Relaxed structures: SnSe2

A second layer was laid on a sheet of SnSe2, in different stackings. The atoms and the in-plane lattice relaxed, and the threefold axis kept the layers from sliding.

A sheet of SnSe2, relaxed in r2SCAN+D3(BJ) (VASP):
3
Lattice="3.8207 0 0 -1.9103 3.3088 0 0 0 16.1974" pbc="T T F"
Se 0 0 6.523
Sn 1.91 1.103 8.1
Se 0 2.206 9.677

A sheet of SnSe2, relaxed in PBE+D3(BJ) (GPAW):
3
Lattice="3.8196 0 0 -1.9098 3.3079 0 0 0 16.1974" pbc="T T F"
Se 0 0 6.501
Sn 1.91 1.103 8.1
Se 0 2.205 9.699

A sheet of SnSe2, two layers, parallel, Se over Se, relaxed in r2SCAN+D3(BJ) (VASP):
6
Lattice="3.8168 0 0 -1.9084 3.3055 0 0 0 23.0835" pbc="T T F"
Se 1.908 1.102 6.471
Sn 0 2.204 8.05
Se 0 0 9.629
Se 0 0 13.455
Sn 1.908 1.102 15.034
Se 0 2.204 16.612

A sheet of SnSe2, two layers, parallel, Se over Se, relaxed in PBE+D3(BJ) (GPAW):
6
Lattice="3.8143 0 0 -1.9071 3.3033 0 0 0 23.0835" pbc="T T F"
Se 1.907 1.101 6.504
Sn 0 2.202 8.106
Se 0 0 9.707
Se 0 0 13.376
Sn 1.907 1.101 14.978
Se 0 2.202 16.579

A sheet of SnSe2, two layers, parallel, Se over Se, relaxed in LDA (Quantum ESPRESSO):
6
Lattice="3.7681 0 0 -1.884 3.2632 0 0 0 23.0835" pbc="T T F"
Se 1.884 1.088 6.556
Sn 0 2.175 8.138
Se 0 0 9.723
Se 0 0 13.36
Sn 1.884 1.088 14.946
Se 0 2.175 16.527

A sheet of SnSe2, two layers, parallel, Se over Sn, relaxed in r2SCAN+D3(BJ) (VASP):
6
Lattice="3.8222 0 0 -1.9111 3.3101 0 0 0 22.3835" pbc="T T F"
Se 1.911 1.103 6.427
Sn 0 2.207 8.002
Se 0 0 9.578
Se 0 2.207 12.806
Sn 0 0 14.381
Se 1.911 1.103 15.957

A sheet of SnSe2, two layers, parallel, Se over Sn, relaxed in PBE+D3(BJ) (GPAW):
6
Lattice="3.8226 0 0 -1.9113 3.3105 0 0 0 22.3835" pbc="T T F"
Se 1.911 1.104 6.48
Sn 0 2.207 8.076
Se 0 0 9.671
Se 0 2.207 12.713
Sn 0 0 14.308
Se 1.911 1.104 15.904

A sheet of SnSe2, two layers, parallel, Se over Sn, relaxed in LDA (Quantum ESPRESSO):
6
Lattice="3.7789 0 0 -1.8895 3.2726 0 0 0 22.3835" pbc="T T F"
Se 1.889 1.091 6.555
Sn 0 2.182 8.13
Se 0 0 9.71
Se 0 2.182 12.673
Sn 0 0 14.254
Se 1.889 1.091 15.828

A sheet of SnSe2, two layers, parallel, Se over a deeper Se, relaxed in r2SCAN+D3(BJ) (VASP):
6
Lattice="3.8231 0 0 -1.9115 3.3109 0 0 0 22.3835" pbc="T T F"
Se 1.912 1.104 6.494
Sn 0 2.207 8.07
Se 0 0 9.647
Se 1.912 1.104 12.737
Sn 0 2.207 14.313
Se 0 0 15.889

A sheet of SnSe2, two layers, parallel, Se over a deeper Se, relaxed in LDA (Quantum ESPRESSO):
6
Lattice="3.7892 0 0 -1.8946 3.2816 0 0 0 22.3835" pbc="T T F"
Se 1.895 1.094 6.713
Sn 0 2.188 8.285
Se 0 0 9.867
Se 1.895 1.094 12.516
Sn 0 2.188 14.099
Se 0 0 15.671

A sheet of SnSe2, two layers, turned 180°, Se over Se, relaxed in r2SCAN+D3(BJ) (VASP):
6
Lattice="3.8167 0 0 -1.9084 3.3054 0 0 0 23.0835" pbc="T T F"
Se 1.908 1.102 6.447
Sn 0 2.204 8.025
Se 0 0 9.604
Se 0 0 13.479
Sn 0 2.204 15.058
Se 1.908 1.102 16.637

A sheet of SnSe2, two layers, turned 180°, Se over Se, relaxed in PBE+D3(BJ) (GPAW):
6
Lattice="3.8145 0 0 -1.9073 3.3035 0 0 0 23.0835" pbc="T T F"
Se 1.907 1.101 6.476
Sn 0 2.202 8.077
Se 0 0 9.677
Se 0 0 13.406
Sn 0 2.202 15.006
Se 1.907 1.101 16.607

A sheet of SnSe2, two layers, turned 180°, Se over Se, relaxed in LDA (Quantum ESPRESSO):
6
Lattice="3.769 0 0 -1.8845 3.2641 0 0 0 23.0835" pbc="T T F"
Se 1.885 1.088 6.509
Sn 0 2.176 8.089
Se 0 0 9.673
Se 0 0 13.411
Sn 0 2.176 14.994
Se 1.885 1.088 16.575
